Relaxed structures: Sc2Ru2Al

Biaxial strain was applied to Sc2Ru2Al in the (001) plane. Positive strain is tensile. Indices refer to the conventional cell of the ordered crystal (Immm). The atoms and the rest of the lattice relaxed, so that the only stress is the imposed one.

Sc2Ru2Al (Immm), relaxed in r2SCAN:
{"group": "Immm", "cell": {"a": 4.047, "b": 5.575, "c": 7.781}, "sites": [["Al", "2b", 0, 0.5, 0.5], ["Ru", "4g", 0, 0.2755, 0], ["Sc", "4i", 0, 0, 0.2921]]}

Sc2Ru2Al (Immm), -0.8% biaxial strain in the (001) plane, relaxed in r2SCAN:
{"group": "Immm", "cell": {"a": 4.015, "b": 5.531, "c": 7.845}, "sites": [["Al", "2b", 0, 0.5, 0.5], ["Ru", "4g", 0, 0.2754, 0], ["Sc", "4i", 0, 0, 0.2921]]}

Sc2Ru2Al (Immm), -0.8% biaxial strain in the (001) plane, relaxed in PBEsol:
{"group": "Immm", "cell": {"a": 4.006, "b": 5.492, "c": 7.759}, "sites": [["Al", "2b", 0, 0.5, 0.5], ["Ru", "4g", 0, 0.2749, 0], ["Sc", "4i", 0, 0, 0.2926]]}

Sc2Ru2Al (Immm), +0.8% biaxial strain in the (001) plane, relaxed in r2SCAN:
{"group": "Immm", "cell": {"a": 4.079, "b": 5.62, "c": 7.723}, "sites": [["Al", "2b", 0, 0.5, 0.5], ["Ru", "4g", 0, 0.2755, 0], ["Sc", "4i", 0, 0, 0.2921]]}

Sc2Ru2Al (Immm), +0.8% biaxial strain in the (001) plane, relaxed in PBEsol:
{"group": "Immm", "cell": {"a": 4.07, "b": 5.581, "c": 7.635}, "sites": [["Al", "2b", 0, 0.5, 0.5], ["Ru", "4g", 0, 0.275, 0], ["Sc", "4i", 0, 0, 0.2927]]}

Sc2Ru2Al (Immm), +1.6% biaxial strain in the (001) plane, relaxed in r2SCAN:
{"group": "Immm", "cell": {"a": 4.112, "b": 5.665, "c": 7.666}, "sites": [["Al", "2b", 0, 0.5, 0.5], ["Ru", "4g", 0, 0.2756, 0], ["Sc", "4i", 0, 0, 0.292]]}

Sc2Ru2Al (Immm), +1.6% biaxial strain in the (001) plane, relaxed in PBEsol:
{"group": "Immm", "cell": {"a": 4.103, "b": 5.625, "c": 7.575}, "sites": [["Al", "2b", 0, 0.5, 0.5], ["Ru", "4g", 0, 0.2751, 0], ["Sc", "4i", 0, 0, 0.2927]]}

Sc2Ru2Al (Immm), +1.6% biaxial strain in the (001) plane, relaxed in HSE06:
{"group": "Immm", "cell": {"a": 4.154, "b": 5.62, "c": 7.625}, "sites": [["Al", "2b", 0, 0.5, 0.5], ["Ru", "4g", 0, 0.277, 0], ["Sc", "4i", 0, 0, 0.2908]]}

Sc2Ru2Al (Immm), +1.6% biaxial strain in the (001) plane, other dimensions held, relaxed in r2SCAN:
{"group": "Immm", "cell": {"a": 4.112, "b": 5.665, "c": 7.782}, "sites": [["Al", "2b", 0, 0.5, 0.5], ["Ru", "4g", 0, 0.2761, 0], ["Sc", "4i", 0, 0, 0.2919]]}

Sc2Ru2Al (Immm), +1.6% biaxial strain in the (001) plane, other dimensions held, relaxed in PBEsol:
{"group": "Immm", "cell": {"a": 4.103, "b": 5.625, "c": 7.695}, "sites": [["Al", "2b", 0, 0.5, 0.5], ["Ru", "4g", 0, 0.2758, 0], ["Sc", "4i", 0, 0, 0.2924]]}
